Relaxed structures from a DFT study of a vacancy on As's site in GaAs (F-43m)

They can include metastable forms, forms that only their symmetry keeps from distorting, and reference structures, such as a clean host or a free molecule. Many lattices were held, and may come from another functional.

A supercell with the defect (31 As and 32 Ga atoms, charge +1), relaxed in r2SCAN:
63
Lattice="0 11.3437 0 -11.3437 0 0 0 0 11.3437" pbc="T T T"
Ga -11.32 5.704 0.023
Ga -5.659 11.313 0.024
Ga -10.997 0.048 0.346
As -4.254 1.409 1.418
As -7.063 4.272 1.447
As -1.445 4.272 1.389
As -9.926 7.126 1.418
As -4.254 7.123 1.418
As -7.139 9.939 1.401
As -1.369 9.939 1.435
Ga -8.855 0.048 2.489
Ga -8.531 5.704 2.813
Ga -5.707 8.531 2.838
Ga -2.849 11.313 2.812
Ga -5.7 2.774 2.853
Ga -2.883 5.678 2.857
Ga -0.041 8.483 2.877
Ga -0.248 3.059 3.084
As -7.247 1.341 4.096
As -7.096 7.082 4.247
As -9.942 9.939 4.204
As -1.451 1.368 4.287
As -4.284 4.223 4.252
As -9.896 4.272 4.281
As -1.447 7.061 4.283
As -4.266 9.923 4.251
Ga -5.74 0.001 5.603
Ga -8.491 2.774 5.643
Ga -8.506 8.531 5.637
Ga -2.867 2.838 5.703
Ga -5.676 5.666 5.668
Ga -0.021 5.678 5.719
Ga -2.85 8.511 5.686
Ga -11.319 11.313 5.685
As -9.926 1.409 7.09
As -4.254 1.374 7.09
As -7.091 4.223 7.06
As -1.416 4.223 7.12
As -9.926 7.123 7.09
As -4.254 7.076 7.09
As -7.093 9.923 7.077
As -1.415 9.923 7.102
Ga -5.641 2.838 8.477
Ga -0.017 2.774 8.536
Ga -8.486 5.678 8.46
Ga -2.832 5.666 8.512
Ga -5.657 8.511 8.493
Ga -0.002 8.531 8.543
Ga -8.532 11.314 8.495
Ga -2.767 0.001 8.576
As -7.057 1.368 9.893
As -4.224 4.223 9.927
As -9.955 4.272 9.899
As -7.061 7.06 9.897
As -1.411 7.082 9.932
As -4.241 9.923 9.929
As -9.909 9.939 9.975
As -1.26 1.341 10.084
Ga -8.259 3.059 11.095
Ga -2.807 2.774 11.327
Ga -5.624 5.678 11.322
Ga -8.466 8.483 11.302
Ga -2.801 8.531 11.342

A supercell with the defect (107 As and 108 Ga atoms, charge +1), relaxed in r2SCAN:
215
Lattice="0 17.0155 0 -17.0155 0 0 0 0 17.0155" pbc="T T T"
Ga -11.436 5.581 0.009
Ga -8.532 8.485 0.004
Ga -5.649 11.368 0.004
Ga -2.745 14.272 0.006
Ga -16.658 0.359 0.056
Ga -14.538 2.479 0.066
As -9.927 1.414 1.415
As -4.253 1.423 1.416
As -12.934 4.083 1.36
As -7.096 4.254 1.415
As -1.448 4.285 1.378
As -9.977 7.04 1.404
As -15.603 7.09 1.415
As -4.264 7.1 1.41
As -12.763 9.921 1.415
As -7.091 9.926 1.405
As -1.418 9.932 1.415
As -15.594 12.764 1.416
As -9.917 12.753 1.41
As -4.204 12.814 1.402
As -12.732 15.569 1.378
As -7.085 15.599 1.415
As -1.244 15.773 1.353
Ga -8.503 0 2.829
Ga -5.677 2.838 2.829
Ga -11.367 2.851 2.784
Ga -14.166 5.65 2.784
Ga -8.523 5.671 2.827
Ga -11.347 8.495 2.827
Ga -5.68 8.517 2.836
Ga -0.002 8.514 2.829
Ga -14.179 11.34 2.829
Ga -8.5 11.337 2.836
Ga -2.834 11.36 2.827
Ga -5.657 14.183 2.827
Ga -0.015 14.207 2.785
Ga -2.81 17.002 2.785
Ga -2.863 5.699 2.853
Ga -11.318 14.154 2.853
Ga -0.232 3.069 3.051
Ga -13.948 16.785 3.051
As -7.09 1.418 4.247
As -9.948 4.246 4.232
As -12.772 7.069 4.232
As -7.101 7.09 4.245
As -15.599 9.927 4.247
As -9.927 9.916 4.245
As -4.254 9.937 4.245
As -7.08 12.763 4.245
As -1.409 12.784 4.233
As -4.233 15.608 4.233
As -12.743 1.448 4.275
As -1.439 1.392 4.278
As -15.569 4.274 4.275
As -4.266 4.258 4.255
As -1.423 7.102 4.254
As -12.759 12.751 4.255
As -15.625 15.578 4.278
As -9.915 15.594 4.254
Ga -17.002 0.015 5.713
Ga -5.662 0.002 5.655
Ga -14.195 2.822 5.715
Ga -8.519 2.835 5.654
Ga -2.864 2.859 5.699
Ga -11.348 5.669 5.659
Ga -5.687 5.68 5.674
Ga -0.025 5.697 5.696
Ga -14.182 8.498 5.654
Ga -8.511 8.506 5.672
Ga -2.845 8.522 5.673
Ga -11.337 11.33 5.674
Ga -5.67 11.347 5.671
Ga 0 11.355 5.655
Ga -14.158 14.153 5.699
Ga -8.495 14.172 5.673
Ga -2.834 14.183 5.659
Ga -11.32 16.992 5.696
As -15.599 1.418 7.129
As -9.919 1.422 7.096
As -4.264 1.415 7.097
As -12.762 4.256 7.09
As -7.107 4.253 7.081
As -1.427 4.262 7.104
As -15.595 7.098 7.096
As -9.934 7.083 7.085
As -4.263 7.098 7.087
As -12.764 9.91 7.081
As -7.091 9.926 7.086
As -1.418 9.941 7.081
As -15.602 12.753 7.097
As -9.919 12.754 7.087
As -4.249 12.768 7.085
As -12.755 15.59 7.104
As -7.076 15.599 7.081
As -1.421 15.596 7.09
Ga -2.836 0.002 8.512
Ga -11.347 2.835 8.513
Ga -5.69 2.842 8.508
Ga -0.012 2.848 8.53
Ga -14.182 5.671 8.513
Ga -8.516 5.67 8.509
Ga -2.851 5.687 8.516
Ga -11.347 8.5 8.508
Ga -5.677 8.513 8.511
Ga -0.007 8.525 8.509
Ga -14.176 11.327 8.508
Ga -8.504 11.339 8.511
Ga -2.836 11.351 8.508
Ga -11.33 14.165 8.516
Ga -5.666 14.182 8.508
Ga 0 14.181 8.512
Ga -14.169 17.005 8.53
Ga -8.492 17.01 8.508
As -12.758 1.418 9.932
As -7.092 1.42 9.941
As -1.424 1.418 9.932
As -15.599 4.259 9.932
As -9.932 4.252 9.931
As -4.271 4.259 9.923
As -12.766 7.085 9.931
As -7.098 7.09 9.924
As -1.424 7.106 9.924
As -15.597 9.925 9.941
As -9.927 9.919 9.924
As -4.255 9.932 9.925
As -12.758 12.746 9.923
As -7.085 12.762 9.925
As -1.417 12.766 9.931
As -15.599 15.593 9.932
As -9.912 15.593 9.923
As -4.251 15.6 9.931
Ga -17.008 0.009 11.348
Ga -14.188 2.829 11.348
Ga -2.851 2.841 11.336
Ga -5.685 5.676 11.349
Ga -0.005 5.687 11.337
Ga -8.512 8.505 11.347
Ga -2.841 8.52 11.349
Ga -11.341 11.332 11.348
Ga -5.67 11.347 11.347
Ga -14.176 14.166 11.335
Ga -8.497 14.176 11.349
Ga -11.33 17.012 11.337
Ga -5.66 0.004 11.358
Ga -8.523 2.833 11.359
Ga -11.35 5.667 11.351
Ga -14.184 8.494 11.359
Ga -17.013 11.357 11.358
Ga -2.832 14.185 11.351
As -1.437 4.273 12.732
As -12.744 15.579 12.732
As -15.599 1.418 12.771
As -9.946 1.416 12.782
As -4.237 1.423 12.781
As -12.772 4.245 12.766
As -7.1 4.254 12.769
As -15.602 7.071 12.782
As -9.932 7.085 12.765
As -4.263 7.098 12.762
As -12.764 9.917 12.769
As -7.091 9.926 12.761
As -1.418 9.935 12.769
As -15.594 12.78 12.781
As -9.919 12.754 12.762
As -4.25 12.767 12.766
As -7.082 15.599 12.769
As -1.41 15.607 12.765
Ga -0.031 2.867 14.148
Ga -14.149 16.986 14.148
Ga -8.508 0.001 14.18
Ga -2.802 0.005 14.203
Ga -11.38 2.831 14.205
Ga -5.675 2.838 14.18
Ga -14.186 5.637 14.205
Ga -8.523 5.668 14.189
Ga -2.842 5.678 14.17
Ga -11.35 8.494 14.189
Ga -5.678 8.513 14.184
Ga -0.001 8.509 14.18
Ga -14.179 11.342 14.18
Ga -8.504 11.339 14.185
Ga -2.832 11.358 14.189
Ga -17.012 14.215 14.203
Ga -11.339 14.174 14.17
Ga -5.659 14.185 14.189
As -12.82 1.4 15.619
As -7.091 1.419 15.597
As -1.364 1.437 15.617
As -15.616 4.197 15.619
As -9.947 4.24 15.606
As -4.256 4.26 15.593
As -12.777 7.07 15.606
As -7.098 7.087 15.599
As -1.423 7.09 15.593
As -15.598 9.926 15.597
As -9.93 9.919 15.599
As -4.252 9.933 15.6
As -12.757 12.761 15.593
As -7.085 12.765 15.6
As -1.403 12.782 15.605
As -9.927 15.594 15.593
As -4.235 15.614 15.605
As -15.58 15.653 15.617
Ga -11.335 0.023 16.987
Ga -5.67 0.006 17.013
Ga -8.51 2.834 17.012
Ga -2.847 2.817 16.988
Ga -16.994 5.682 16.987
Ga -5.678 5.67 17.013
Ga -14.183 8.507 17.012
Ga -2.833 8.514 17.013
Ga -17.011 11.347 17.013
Ga -11.347 11.339 17.013
Ga -14.2 14.17 16.987
Ga -8.503 14.184 17.013

A supercell with the defect (31 As and 32 Ga atoms, charge +1), relaxed in HSE06 with r2SCAN's correction to the forces for the k-mesh:
63
Lattice="0 11.3332 0 -11.3332 0 0 0 0 11.3332" pbc="T T T"
Ga -10.988 0.352 0.048
Ga -8.848 2.491 0.043
Ga -5.739 5.599 0.01
Ga -2.767 8.571 0.011
As -7.246 4.092 1.344
As -1.259 10.08 1.345
As -4.253 1.419 1.416
As -1.454 4.287 1.374
As -9.92 7.085 1.416
As -4.253 7.086 1.379
As -7.052 9.884 1.373
Ga -5.7 2.852 2.778
Ga -8.486 5.639 2.778
Ga -2.869 5.7 2.843
Ga -5.639 8.469 2.843
Ga -0.021 8.53 2.779
Ga -2.808 11.318 2.779
Ga -0.262 3.092 3.075
Ga -8.246 11.076 3.075
As -4.284 4.25 4.226
As -7.089 7.055 4.226
As -1.418 7.116 4.226
As -4.223 9.92 4.226
As -7.057 1.449 4.278
As -1.449 1.388 4.279
As -9.889 4.281 4.278
As -9.95 9.889 4.279
Ga -11.314 0.024 5.709
Ga -8.527 2.812 5.708
Ga -2.886 2.855 5.681
Ga -5.674 5.664 5.669
Ga -0.024 5.717 5.681
Ga -8.483 8.453 5.681
Ga -2.833 8.506 5.669
Ga -5.621 11.315 5.681
As -9.92 1.419 7.127
As -4.253 1.419 7.125
As -7.093 4.246 7.084
As -1.449 4.282 7.06
As -9.92 7.086 7.125
As -4.253 7.085 7.077
As -7.057 9.889 7.06
As -1.414 9.925 7.085
Ga -2.802 0.001 8.532
Ga -5.705 2.837 8.53
Ga -0.046 2.877 8.482
Ga -8.502 5.634 8.53
Ga -2.851 5.683 8.511
Ga -5.655 8.488 8.511
Ga -0.005 8.537 8.532
Ga -8.462 11.293 8.482
As -7.134 1.401 9.935
As -1.37 1.437 9.937
As -9.937 4.205 9.935
As -4.265 4.25 9.922
As -7.089 7.073 9.922
As -1.418 7.099 9.922
As -4.24 9.921 9.922
As -9.902 9.969 9.937
Ga -5.657 0.025 11.311
Ga -2.85 2.811 11.312
Ga -11.313 5.682 11.311
Ga -8.528 8.488 11.311

A supercell with the defect (31 As and 32 Ga atoms, charge +1), relaxed in PBEsol with r2SCAN's correction to the forces for the k-mesh:
63
Lattice="0 11.3667 0 -11.3667 0 0 0 0 11.3667" pbc="T T T"
Ga -5.758 5.614 0.013
Ga -2.773 8.6 0.01
Ga -10.999 0.374 0.074
Ga -8.89 2.482 0.074
As -7.274 4.098 1.34
As -1.252 10.12 1.331
As -4.264 1.423 1.424
As -1.458 4.299 1.372
As -9.948 7.108 1.423
As -4.264 7.108 1.379
As -7.073 9.914 1.372
Ga -5.718 2.864 2.784
Ga -8.508 5.654 2.784
Ga -0.026 8.561 2.782
Ga -2.81 11.345 2.782
Ga -2.873 5.714 2.853
Ga -5.658 8.499 2.852
Ga -0.243 3.081 3.062
Ga -8.291 11.128 3.061
As -4.297 4.263 4.237
As -7.108 7.075 4.237
As -1.421 7.139 4.236
As -4.233 9.951 4.236
As -1.454 1.389 4.29
As -7.078 1.457 4.287
As -9.914 4.294 4.288
As -9.983 9.918 4.29
Ga -11.345 0.026 5.725
Ga -8.554 2.818 5.725
Ga -2.894 2.862 5.695
Ga -5.69 5.682 5.686
Ga -0.023 5.733 5.694
Ga -8.51 8.478 5.695
Ga -2.843 8.529 5.685
Ga -5.639 11.349 5.694
As -7.114 4.258 7.103
As -1.453 4.295 7.079
As -4.265 7.107 7.099
As -7.077 9.919 7.079
As -1.418 9.954 7.103
As -9.949 1.423 7.155
As -4.267 1.424 7.152
As -9.948 7.106 7.152
Ga -0.048 2.886 8.51
Ga -2.86 5.698 8.537
Ga -5.674 8.512 8.536
Ga -8.486 11.324 8.51
Ga -5.728 2.846 8.56
Ga -8.526 5.645 8.56
Ga -0.008 8.565 8.56
Ga -2.807 11.364 8.559
As -7.165 1.41 9.974
As -1.368 1.434 9.974
As -9.962 4.207 9.974
As -4.279 4.262 9.951
As -7.11 7.093 9.951
As -1.42 7.117 9.952
As -9.938 10.005 9.974
As -4.255 9.952 9.952
Ga -5.674 0.03 11.346
Ga -2.859 2.817 11.342
Ga -11.342 5.698 11.346
Ga -8.555 8.513 11.342
